Triclinic C3H5NTe2 from first principles

This crystal was modelled from C3H5NS2 (P-1) by replacing S by Se, then replacing Se by Te.

How was it computed?
Structure relaxed by r2SCAN+D3(BJ) in our DFT code. Relaxed separately: the hybrid HSE06+D3(BJ) (our DFT code).

Computing times, on virtual CPUs of a shared AMD EPYC server
Method | k-points | One run
r2SCAN+D3(BJ) (our DFT code) | 4×3×3 | 60 s on 1 CPU
r2SCAN+D3(BJ) (VASP) | 4×3×3 | not given
r2SCAN+rVV10 (VASP) | 4×3×3 | not given
TASK (GPAW) | 4×3×3 | not given
DD-r2SCANH (our DFT code) | 2×2×2 | 84 s on 1 CPU
HSE06+D3(BJ) (our DFT code) | 4×3×3 | 1.7 min on 2 CPUs
HSE06+D3(BJ) (VASP) | 2×2×2 | not given
HSE06+BSE (VASP) | 5×4×3 | not given
One run is the wall time to compute the 22-atom cell from scratch, at fixed geometry with those k-points, plus any analysis of its bands, orbitals and charges, which differs between methods. One run of DD-r2SCANH (our DFT code) leaves out the run for its permittivity. Semilocal runs correct the energies, forces and stresses of HSE06+D3(BJ) (our DFT code) for a coarse k-mesh, and a single run's time leaves them out. The time of a method with +BSE in its name includes its semilocal bands and screening, but not the run whose gap it borrows.

Spin-orbit coupling is left out of the properties listed below, though the crystal holds Te. The formation energy's elemental references include diamond-cubic C. HSE06+D3(BJ) (our DFT code): In tests on layered crystals, this functional made a layer's own lattice about 1% too small, and put the layers about 3% too close. The HSE06+D3(BJ) k-mesh is coarse, which can put its gap about 0.05 eV off.

Where are the atoms?
data_C3H5NTe2
_symmetry_space_group_name_H-M 'P-1'
_symmetry_Int_Tables_number 2
_cell_length_a 5.761
_cell_length_b 7.236
_cell_length_c 8.577
_cell_angle_alpha 86.44
_cell_angle_beta 77.09
_cell_angle_gamma 72.6
loop_
_atom_site_label
_atom_site_fract_x
_atom_site_fract_y
_atom_site_fract_z
H1 0.1823 0.706 0.0119
H2 0.4133 0.6022 0.1267
H3 0.0475 0.4335 0.7599
H4 0.1199 0.6211 0.3717
H5 0.3236 0.1574 0.6116
C1 0.8801 0.0235 0.2924
C2 0.2326 0.7063 0.1269
C3 0.0375 0.6732 0.2679
N1 0.1613 0.1459 0.6856
Te1 0.6245 0.2839 0.3715
Te2 0.2456 0.9953 0.1669

What does the calculation predict?
Method | Band gap (eV) | Formation energy (eV/atom) | Volume per atom (Å³) | Bulk modulus (GPa)
r2SCAN+D3(BJ) | 2.10 | 0.088 | 15.12 | n/a
HSE06+D3(BJ) | 2.67 | 0.117 | 14.45 | 10

In r2SCAN+D3(BJ) the gap is indirect; the valence edge is mainly Te p. The hybrid DD-r2SCANH in our DFT code disagrees on the band gap, giving 3.50 eV. The machine-learned potential MACE-MPA-0+D3(BJ) has no result, as it relaxes the crystal to another structure. Excitons were added by the Bethe-Salpeter equation (HSE06+BSE, in VASP), on r2SCAN bands moved rigidly to the gap of HSE06+D3(BJ). In tests, such excitons' binding energies lay 10 to 90% above those of published calculations. The ions are held still. In a polar crystal their screening weakens the real binding, at times severalfold if it is well under 1 eV. HSE06's gap is often 1 to 3 eV too narrow in a wide-gap crystal, and about 1 eV in a thin film, which puts the excitons too low by as much, and an index up to 15% too high. In HSE06+BSE, the lowest direct exciton's binding energy is 1.09 eV and the lowest bright exciton's energy is 2.13 eV. The binding energy counts from the smallest direct gap, and that exciton is dark or weak.

What is known of its stability?
At 0 K, r2SCAN+D3(BJ) finds no imaginary vibration at the zone centre. In r2SCAN+D3(BJ) it is unstable against its elements.